Relaxed structures: NbZr3Se6Te2

In NbZr3Se6Te2, every Zr atom was replaced by Ti, V or Sn. Each began in the structure of NbZr3Se6Te2, and the atoms and the lattice relaxed within its symmetry.

NbZr3Se6Te2 (P3m1), relaxed in optPBE-vdW (VASP):
{"group": "P3m1", "cell": {"a": 3.719, "c": 27.203}, "sites": [["Nb", "1b", "1/3", "2/3", 0.624], ["Se", "1b", "1/3", "2/3", 0.3219], ["Se", "1b", "1/3", "2/3", 0.4466], ["Se", "1b", "1/3", "2/3", 0.8014], ["Se", "1c", "2/3", "1/3", 0.0618], ["Se", "1c", "2/3", "1/3", 0.5646], ["Se", "1c", "2/3", "1/3", 0.6834], ["Te", "1b", "1/3", "2/3", 0.9347], ["Te", "1c", "2/3", "1/3", 0.1952], ["Zr", "1b", "1/3", "2/3", 0.1214], ["Zr", "1c", "2/3", "1/3", 0.3844], ["Zr", "1c", "2/3", "1/3", 0.8606]]}

NbTi3Se6Te2 (P3m1), relaxed in rev-vdW-DF2 (VASP):
{"group": "P3m1", "cell": {"a": 3.528, "c": 25.897}, "sites": [["Nb", "1b", "1/3", "2/3", 0.6235], ["Se", "1b", "1/3", "2/3", 0.3198], ["Se", "1b", "1/3", "2/3", 0.4432], ["Se", "1b", "1/3", "2/3", 0.8045], ["Se", "1c", "2/3", "1/3", 0.0633], ["Se", "1c", "2/3", "1/3", 0.5596], ["Se", "1c", "2/3", "1/3", 0.6874], ["Te", "1b", "1/3", "2/3", 0.9369], ["Te", "1c", "2/3", "1/3", 0.196], ["Ti", "1b", "1/3", "2/3", 0.1216], ["Ti", "1c", "2/3", "1/3", 0.3818], ["Ti", "1c", "2/3", "1/3", 0.8624]]}

NbTi3Se6Te2 (P3m1), relaxed in optPBE-vdW (VASP):
{"group": "P3m1", "cell": {"a": 3.572, "c": 26.948}, "sites": [["Nb", "1b", "1/3", "2/3", 0.6241], ["Se", "1b", "1/3", "2/3", 0.3221], ["Se", "1b", "1/3", "2/3", 0.4415], ["Se", "1b", "1/3", "2/3", 0.8069], ["Se", "1c", "2/3", "1/3", 0.0647], ["Se", "1c", "2/3", "1/3", 0.5626], ["Se", "1c", "2/3", "1/3", 0.6859], ["Te", "1b", "1/3", "2/3", 0.9345], ["Te", "1c", "2/3", "1/3", 0.1925], ["Ti", "1b", "1/3", "2/3", 0.1207], ["Ti", "1c", "2/3", "1/3", 0.382], ["Ti", "1c", "2/3", "1/3", 0.8626]]}

NbV3Se6Te2 (P3m1), spin-polarized, relaxed in rev-vdW-DF2 (VASP):
{"group": "P3m1", "cell": {"a": 3.421, "c": 25.859}, "sites": [["Nb", "1b", "1/3", "2/3", 0.6241], ["Se", "1b", "1/3", "2/3", 0.319], ["Se", "1b", "1/3", "2/3", 0.4402], ["Se", "1b", "1/3", "2/3", 0.8084], ["Se", "1c", "2/3", "1/3", 0.0631], ["Se", "1c", "2/3", "1/3", 0.5588], ["Se", "1c", "2/3", "1/3", 0.6898], ["Te", "1b", "1/3", "2/3", 0.9377], ["Te", "1c", "2/3", "1/3", 0.1925], ["V", "1b", "1/3", "2/3", 0.1208], ["V", "1c", "2/3", "1/3", 0.3796], ["V", "1c", "2/3", "1/3", 0.8661]]}

NbV3Se6Te2 (P3m1), spin-polarized, relaxed in optPBE-vdW (VASP):
{"group": "P3m1", "cell": {"a": 3.469, "c": 26.724}, "sites": [["Nb", "1b", "1/3", "2/3", 0.6245], ["Se", "1b", "1/3", "2/3", 0.3212], ["Se", "1b", "1/3", "2/3", 0.4393], ["Se", "1b", "1/3", "2/3", 0.8095], ["Se", "1c", "2/3", "1/3", 0.0643], ["Se", "1c", "2/3", "1/3", 0.5612], ["Se", "1c", "2/3", "1/3", 0.688], ["Te", "1b", "1/3", "2/3", 0.9352], ["Te", "1c", "2/3", "1/3", 0.1901], ["V", "1b", "1/3", "2/3", 0.1206], ["V", "1c", "2/3", "1/3", 0.3803], ["V", "1c", "2/3", "1/3", 0.8657]]}

NbSn3Se6Te2 (P3m1), unstable to distortion according to a learned potential, relaxed in rev-vdW-DF2 (VASP):
{"group": "P3m1", "cell": {"a": 3.703, "c": 26.072}, "sites": [["Nb", "1b", "1/3", "2/3", 0.6194], ["Se", "1b", "1/3", "2/3", 0.3006], ["Se", "1b", "1/3", "2/3", 0.4476], ["Se", "1b", "1/3", "2/3", 0.7938], ["Se", "1c", "2/3", "1/3", 0.059], ["Se", "1c", "2/3", "1/3", 0.558], ["Se", "1c", "2/3", "1/3", 0.6805], ["Sn", "1b", "1/3", "2/3", 0.1241], ["Sn", "1c", "2/3", "1/3", 0.3836], ["Sn", "1c", "2/3", "1/3", 0.8582], ["Te", "1b", "1/3", "2/3", 0.9527], ["Te", "1c", "2/3", "1/3", 0.2224]]}

NbSn3Se6Te2 (P3m1), unstable to distortion according to a learned potential, relaxed in optPBE-vdW (VASP):
{"group": "P3m1", "cell": {"a": 3.752, "c": 27.084}, "sites": [["Nb", "1b", "1/3", "2/3", 0.6184], ["Se", "1b", "1/3", "2/3", 0.2995], ["Se", "1b", "1/3", "2/3", 0.4441], ["Se", "1b", "1/3", "2/3", 0.7948], ["Se", "1c", "2/3", "1/3", 0.0647], ["Se", "1c", "2/3", "1/3", 0.559], ["Se", "1c", "2/3", "1/3", 0.6776], ["Sn", "1b", "1/3", "2/3", 0.1262], ["Sn", "1c", "2/3", "1/3", 0.3828], ["Sn", "1c", "2/3", "1/3", 0.8566], ["Te", "1b", "1/3", "2/3", 0.951], ["Te", "1c", "2/3", "1/3", 0.2253]]}

NbV3Se6Te2 (P3m1), held on the lattice of NbZr3Se6Te2, spin-polarized, relaxed in r2SCAN+D3(BJ) (VASP):
{"group": "P3m1", "cell": {"a": 3.688, "c": 26.414}, "sites": [["Nb", "1b", "1/3", "2/3", 0.6197], ["Se", "1b", "1/3", "2/3", 0.3184], ["Se", "1b", "1/3", "2/3", 0.4311], ["Se", "1b", "1/3", "2/3", 0.8162], ["Se", "1c", "2/3", "1/3", 0.0729], ["Se", "1c", "2/3", "1/3", 0.5587], ["Se", "1c", "2/3", "1/3", 0.6808], ["Te", "1b", "1/3", "2/3", 0.9373], ["Te", "1c", "2/3", "1/3", 0.1935], ["V", "1b", "1/3", "2/3", 0.1264], ["V", "1c", "2/3", "1/3", 0.3749], ["V", "1c", "2/3", "1/3", 0.8699]]}

NbV3Se6Te2 (P3m1), held on the lattice of NbZr3Se6Te2, spin-polarized, relaxed in rev-vdW-DF2 (VASP):
{"group": "P3m1", "cell": {"a": 3.675, "c": 26.17}, "sites": [["Nb", "1b", "1/3", "2/3", 0.6239], ["Se", "1b", "1/3", "2/3", 0.3191], ["Se", "1b", "1/3", "2/3", 0.4348], ["Se", "1b", "1/3", "2/3", 0.8127], ["Se", "1c", "2/3", "1/3", 0.0681], ["Se", "1c", "2/3", "1/3", 0.5621], ["Se", "1c", "2/3", "1/3", 0.6857], ["Te", "1b", "1/3", "2/3", 0.9358], ["Te", "1c", "2/3", "1/3", 0.1912], ["V", "1b", "1/3", "2/3", 0.1225], ["V", "1c", "2/3", "1/3", 0.3771], ["V", "1c", "2/3", "1/3", 0.8671]]}

NbV3Se6Te2 (P3m1), held on the lattice of NbZr3Se6Te2, spin-polarized, relaxed in optPBE-vdW (VASP):
{"group": "P3m1", "cell": {"a": 3.718, "c": 27.212}, "sites": [["Nb", "1b", "1/3", "2/3", 0.623], ["Se", "1b", "1/3", "2/3", 0.3213], ["Se", "1b", "1/3", "2/3", 0.4333], ["Se", "1b", "1/3", "2/3", 0.8147], ["Se", "1c", "2/3", "1/3", 0.0704], ["Se", "1c", "2/3", "1/3", 0.5633], ["Se", "1c", "2/3", "1/3", 0.6829], ["Te", "1b", "1/3", "2/3", 0.9338], ["Te", "1c", "2/3", "1/3", 0.1894], ["V", "1b", "1/3", "2/3", 0.123], ["V", "1c", "2/3", "1/3", 0.3774], ["V", "1c", "2/3", "1/3", 0.8674]]}
